Trigonal Ga3B4N4P3 from first principles

Ga3B4N4P3 was built from Al3B4N4P3 (R3m; itself made from BN by substitution) by replacing Al by Ga.

VASP relaxed the cell in r2SCAN+rVV10, with PBE PAW potentials (B, N, P, Ga_d), a 520 eV cutoff, Gaussian smearing of 0.1 eV. A copy was also relaxed with rev-vdW-DF2 (VASP).

Computing times, on virtual CPUs of a shared Intel Xeon server
Method | k-points | One run
r2SCAN+rVV10 (VASP) | 13×13×13 | 9.3 min on 16 CPUs
rev-vdW-DF2 (VASP) | 13×13×13 | 3.1 min on 16 CPUs
MS-B86bl (VASP) | 13×13×13 | 6.2 min on 12 CPUs
One run is the wall time to compute the 14-atom cell from scratch, at fixed geometry with those k-points, plus any analysis of its bands, orbitals and charges, which differs between methods.

A machine-learned potential finds that this structure, once disturbed, distorts and gains at least 181 meV per atom. The formation energy's elemental references include orthorhombic P. The density of states is a broadened average over interpolated bands, and can be 20% or more from the value at the Fermi level itself.

Property | r2SCAN+rVV10 | rev-vdW-DF2
Formation energy (eV/atom) | −0.274 | −0.232
Volume per atom (Å³) | 11.25 | 11.38
Density of states within 0.4 eV of E_F (states/eV per atom) | 0.09 | 0.10

It has no band gap in r2SCAN+rVV10.

The crystal is trigonal (R3m). Its primitive cell in fractional coordinates:
a, b, c = 2.975, 2.975, 20.625 Å; α, β, γ = 90°, 94.14°, 120°
B 0.0174 0.0087 0.0262
B 0.6804 0.8402 0.5206
B 0.2604 0.1302 0.3905
B 0.4398 0.7199 0.1598
N 0.6691 0.3345 0.0036
N 0.2479 0.624 0.8719
N 0.9112 0.4556 0.3667
N 0.4901 0.7451 0.2352
Ga 0.6046 0.3023 0.9069
Ga 0.1833 0.5916 0.7749
Ga 0.848 0.424 0.272
P 0.7429 0.8715 0.6144
P 0.3237 0.1619 0.4856
P 0.0811 0.0405 0.1216